Computed properties of LaRuN2 (P3121)

This crystal was modelled from LaFeN2 (P3121) by replacing Fe by Ru.

Structure relaxed by r2SCAN in the program VASP. Relaxed separately: PBEsol (VASP) and the machine-learned potential MACE-MPA-0.

Computing times, on virtual CPUs of a shared Intel Xeon server
Method | k-points | One run
r2SCAN (VASP) | 7×7×5 | not given
PBEsol (VASP) | 7×7×5 | not given
rSCAN (VASP) | 7×7×5 | not given
OFR2 (VASP) | 7×7×5 | not given
MACE-MPA-0 | n/a | under 1 s on 1 CPU
PBEsol+DMFT (w2dynamics) | 8×8×4 | 12 min on 8 CPUs
One run is the wall time to compute the 12-atom cell from scratch, at fixed geometry with those k-points, plus any analysis of its bands, orbitals and charges, which differs between methods. DMFT's k-points and times are for primitive cells, which can have fewer atoms, and one run covers its bands and all the iterations of its loop.

The density of states is a broadened average over interpolated bands, and can be 20% or more from the value at the Fermi level itself.

Method | Formation energy (eV/atom) | Volume per atom (Å³) | Bulk modulus (GPa) | Density of states within 0.4 eV of E_F (states/eV per atom)
r2SCAN | −0.707 | 15.11 | n/a | 0.59
PBEsol | −0.665 | 14.68 | n/a | 0.61
MACE-MPA-0 | −0.620 | 15.53 | 93 | n/a

It has no band gap in r2SCAN, and the states at the Fermi level are mainly Ru d and N p. r2SCAN in the program GPAW has no result, as it didn't converge within the allowed steps. Dynamical mean-field theory (PBEsol+DMFT in w2dynamics; U = 4.8 eV and J = 0.62 eV on Ru d; a static U of 6 eV on N p; no 4f states) describes the paramagnet at 600 K. Such results depend on U and J, and some true Mott insulators stay metals. The paramagnet is a Fermi liquid. It has a mass enhancement of 1.2 and no large unscreened d moment.

At 0 K, MACE-MPA-0 finds no imaginary vibration in a supercell of 48 atoms.

The crystal is trigonal (P3121). Its primitive cell in POSCAR format:
LaRuN2
1.0
5.3352 0 0
-2.6676 4.6204 0
0 0 7.3558
N Ru La
6 3 3
Direct
0.153 0.6129 0.9493
0.3871 0.5401 0.2826
0.4599 0.847 0.6159
0.6129 0.153 0.0507
0.5401 0.3871 0.7174
0.847 0.4599 0.3841
0.3829 0 0.8333
0 0.3829 0.1667
0.6171 0.6171 0.5
0.3336 0 0.3333
0 0.3336 0.6667
0.6664 0.6664 0